Relaxed structures: ZrSiC2

Films of ZrSiC2 with (11-20) faces were cut to different thicknesses. Each has the bulk's composition, and bare surfaces. Indices refer to the conventional cell of the ordered crystal (P63mc). The in-plane lattice was held at the bulk's, and all atoms relaxed.

The (11-20) surface of ZrSiC2 (P63mc), 5.0 Å film, relaxed in PBE (GPAW):
24
Lattice="11.2885 0 0 0 5.7397 0 0 0 16.3134" pbc="T T F"
Zr 6.362 0.734 6.378
C 5.422 2.599 6.416
C 11.066 3.141 6.416
Zr 0.718 5.006 6.378
C 8.388 1.285 6.748
C 2.744 4.455 6.748
Si 3.702 2.879 6.857
Si 9.346 2.861 6.857
Si 9.195 0.214 8.157
C 11.165 0.247 8.157
C 3 1.654 8.157
Zr 0.823 2.297 8.157
Zr 6.467 3.443 8.157
C 8.644 4.086 8.157
Si 3.551 5.526 8.157
C 5.52 5.493 8.157
Si 3.702 2.879 9.457
Si 9.346 2.861 9.457
C 8.388 1.285 9.565
C 2.744 4.455 9.565
Zr 6.362 0.734 9.935
C 5.422 2.599 9.897
C 11.066 3.141 9.897
Zr 0.718 5.006 9.935

The (11-20) surface of ZrSiC2 (P63mc), 6.6 Å film, relaxed in PBE (GPAW):
32
Lattice="11.2885 0 0 0 5.7397 0 0 0 17.9702" pbc="T T F"
Zr 6.36 0.788 6.352
C 5.4 2.63 6.402
C 11.044 3.11 6.402
Zr 0.715 4.952 6.352
C 8.295 1.414 6.961
Si 3.698 2.802 6.955
Si 9.342 2.938 6.955
C 2.651 4.326 6.961
C 11.149 0.256 8.044
C 5.505 5.484 8.044
Zr 0.818 2.236 8.114
Zr 6.463 3.503 8.114
Si 9.228 0.264 8.179
C 3.005 1.583 8.151
C 8.65 4.156 8.151
Si 3.584 5.476 8.179
C 8.65 1.286 9.819
Si 3.584 2.606 9.791
Si 9.228 3.133 9.791
C 3.005 4.453 9.819
Zr 6.463 0.633 9.856
C 5.505 2.614 9.926
C 11.149 3.126 9.926
Zr 0.818 5.106 9.856
Si 9.342 0.068 11.015
C 2.651 1.456 11.009
C 8.295 4.284 11.009
Si 3.698 5.671 11.015
C 11.044 0.24 11.569
Zr 0.715 2.082 11.618
Zr 6.36 3.658 11.618
C 5.4 5.5 11.569

The (11-20) surface of ZrSiC2 (P63mc), 8.3 Å film, relaxed in PBE (GPAW):
40
Lattice="11.2885 0 0 0 5.7397 0 0 0 19.6269" pbc="T T F"
Zr 6.33 0.768 6.328
Zr 0.686 4.972 6.328
C 5.296 2.574 6.366
C 10.941 3.166 6.366
C 8.22 1.454 7.01
Si 3.64 2.768 7.018
Si 9.284 2.972 7.018
C 2.575 4.286 7.01
C 11.161 0.272 8.017
Zr 0.809 2.261 8.01
Zr 6.454 3.479 8.01
C 5.517 5.468 8.017
Si 9.246 0.305 8.228
Si 3.601 5.435 8.228
C 2.983 1.547 8.271
C 8.627 4.193 8.271
Zr 6.515 0.646 9.813
C 8.761 1.241 9.813
Si 3.658 2.602 9.813
C 5.58 2.589 9.813
Si 9.303 3.138 9.813
C 11.225 3.151 9.813
C 3.117 4.499 9.813
Zr 0.871 5.094 9.813
Si 9.246 0.305 11.399
C 2.983 1.547 11.356
C 8.627 4.193 11.356
Si 3.601 5.435 11.399
C 11.161 0.272 11.61
Zr 0.809 2.261 11.617
Zr 6.454 3.479 11.617
C 5.517 5.468 11.61
C 8.22 1.454 12.617
Si 3.64 2.768 12.609
Si 9.284 2.972 12.609
C 2.575 4.286 12.617
Zr 6.33 0.768 13.299
C 5.296 2.574 13.261
C 10.941 3.166 13.261
Zr 0.686 4.972 13.299
